Relaxed structures: MgYNi2Ga2

Films of MgYNi2Ga2 with (10-10) faces were cut to different thicknesses. Each has the bulk's composition, and bare surfaces. The in-plane lattice was held at the bulk's, and all atoms relaxed.

MgYNi2Ga2 (P-3m1), relaxed in r2SCAN (VASP):
{"group": "P-3m1", "cell": {"a": 4.165, "c": 6.609}, "sites": [["Ga", "2d", "1/3", "2/3", 0.7093], ["Mg", "1b", 0, 0, 0.5], ["Ni", "2d", "1/3", "2/3", 0.3165], ["Y", "1a", 0, 0, 0]]}

MgYNi2Ga2 (P-3m1), relaxed in PBEsol (VASP):
{"group": "P-3m1", "cell": {"a": 4.16, "c": 6.502}, "sites": [["Ga", "2d", "1/3", "2/3", 0.7116], ["Mg", "1b", 0, 0, 0.5], ["Ni", "2d", "1/3", "2/3", 0.3082], ["Y", "1a", 0, 0, 0]]}

The (10-10) surface of MgYNi2Ga2 (P-3m1), 3.6 Å film, relaxed in r2SCAN (VASP):
6
Lattice="4.1652 0 0 0 6.6088 0 0 0 15.403" pbc="T T F"
Ga 0 4.578 6.322
Ni 0 1.998 6.811
Y 2.083 0 7.702
Mg 2.083 3.304 7.702
Ni 0 4.611 8.592
Ga 0 2.031 9.081

The (10-10) surface of MgYNi2Ga2 (P-3m1), 3.6 Å film, relaxed in PBEsol (VASP):
6
Lattice="4.1596 0 0 0 6.5029 0 0 0 15.403" pbc="T T F"
Ga 0 4.518 6.321
Ni 0 1.907 6.802
Y 2.08 0 7.702
Mg 2.08 3.251 7.702
Ni 0 4.596 8.601
Ga 0 1.985 9.082

The (10-10) surface of MgYNi2Ga2 (P-3m1), 7.2 Å film, relaxed in r2SCAN (VASP):
12
Lattice="4.1652 0 0 0 6.6088 0 0 0 19.0076" pbc="T T F"
Ga 0 4.184 6.616
Ni 0 1.934 6.993
Y 2.083 6.604 7.077
Mg 2.083 3.144 8.293
Ni 0 5.308 8.656
Ga 0 1.108 9.13
Ga 2.083 5.5 9.877
Ni 2.083 1.301 10.352
Mg 0 3.465 10.715
Y 0 0.005 11.93
Ni 2.083 4.675 12.015
Ga 2.083 2.425 12.392

The (10-10) surface of MgYNi2Ga2 (P-3m1), 7.2 Å film, relaxed in PBEsol (VASP):
12
Lattice="4.1596 0 0 0 6.5029 0 0 0 19.0076" pbc="T T F"
Ga 0 4.123 6.579
Ni 0 1.871 6.972
Y 2.08 6.484 7.103
Mg 2.08 3.092 8.27
Ni 0 5.212 8.655
Ga 0 1.099 9.13
Ga 2.08 5.403 9.878
Ni 2.08 1.291 10.353
Mg 0 3.411 10.737
Y 0 0.019 11.905
Ni 2.08 4.632 12.035
Ga 2.08 2.38 12.429

The (10-10) surface of MgYNi2Ga2 (P-3m1), 10.8 Å film, relaxed in r2SCAN (VASP):
18
Lattice="4.1652 0 0 0 6.6088 0 0 0 22.6121" pbc="T T F"
Ga 0 4.577 6.484
Ni 0 2.178 6.664
Y 2.083 0.041 7.743
Mg 2.083 3.278 7.68
Ga 0 1.921 8.944
Ni 0 4.668 8.904
Ga 2.083 4.677 10.055
Ni 2.083 2.013 10.163
Y 0 0 11.306
Mg 0 3.304 11.306
Ni 2.083 4.596 12.449
Ga 2.083 1.932 12.558
Ni 0 1.941 13.708
Ga 0 4.688 13.669
Mg 2.083 3.331 14.932
Y 2.083 6.568 14.869
Ni 0 4.43 15.948
Ga 0 2.032 16.128

The (10-10) surface of MgYNi2Ga2 (P-3m1), 10.8 Å film, relaxed in PBEsol (VASP):
18
Lattice="4.1596 0 0 0 6.5029 0 0 0 22.6121" pbc="T T F"
Ga 0 4.494 6.47
Ni 0 2.085 6.669
Y 2.08 0.036 7.743
Mg 2.08 3.222 7.681
Ni 0 4.654 8.897
Ga 0 1.868 8.951
Ga 2.08 4.622 10.058
Ni 2.08 1.938 10.16
Y 0 0 11.306
Mg 0 3.251 11.306
Ni 2.08 4.565 12.452
Ga 2.08 1.881 12.555
Ni 0 1.849 13.715
Ga 0 4.635 13.661
Mg 2.08 3.281 14.931
Y 2.08 6.467 14.869
Ni 0 4.418 15.943
Ga 0 2.008 16.142

The (10-10) surface of MgYNi2Ga2 (P-3m1), 14.4 Å film, relaxed in r2SCAN (VASP):
24
Lattice="4.1652 0 0 0 6.6088 0 0 0 26.2167" pbc="T T F"
Ga 0 4.59 6.506
Ni 0 2.192 6.653
Mg 2.083 3.29 7.673
Y 2.083 0.046 7.793
Ga 0 1.96 8.936
Ni 0 4.711 8.913
Ni 2.083 2.059 10.146
Ga 2.083 4.675 10.08
Y 0 0.026 11.294
Mg 0 3.318 11.304
Ga 2.083 1.903 12.527
Ni 2.083 4.507 12.482
Ni 0 2.102 13.734
Ga 0 4.706 13.689
Mg 2.083 3.291 14.912
Y 2.083 6.582 14.922
Ga 0 1.934 16.137
Ni 0 4.55 16.071
Ni 2.083 1.898 17.303
Ga 2.083 4.649 17.281
Y 0 6.563 18.424
Mg 0 3.319 18.544
Ni 2.083 4.417 19.564
Ga 2.083 2.019 19.711

The (10-10) surface of MgYNi2Ga2 (P-3m1), 14.4 Å film, relaxed in PBEsol (VASP):
24
Lattice="4.1596 0 0 0 6.5029 0 0 0 26.2167" pbc="T T F"
Ga 0 4.508 6.492
Ni 0 2.104 6.656
Mg 2.08 3.231 7.677
Y 2.08 0.042 7.794
Ga 0 1.899 8.944
Ni 0 4.697 8.903
Ni 2.08 1.96 10.138
Ga 2.08 4.61 10.08
Y 0 0.017 11.292
Mg 0 3.261 11.307
Ga 2.08 1.851 12.525
Ni 2.08 4.489 12.486
Ni 0 2.014 13.731
Ga 0 4.652 13.692
Mg 2.08 3.242 14.91
Y 2.08 6.486 14.925
Ga 0 1.893 16.136
Ni 0 4.543 16.079
Ni 2.08 1.806 17.314
Ga 2.08 4.604 17.273
Y 0 6.461 18.423
Mg 0 3.272 18.539
Ni 2.08 4.399 19.561
Ga 2.08 1.995 19.725
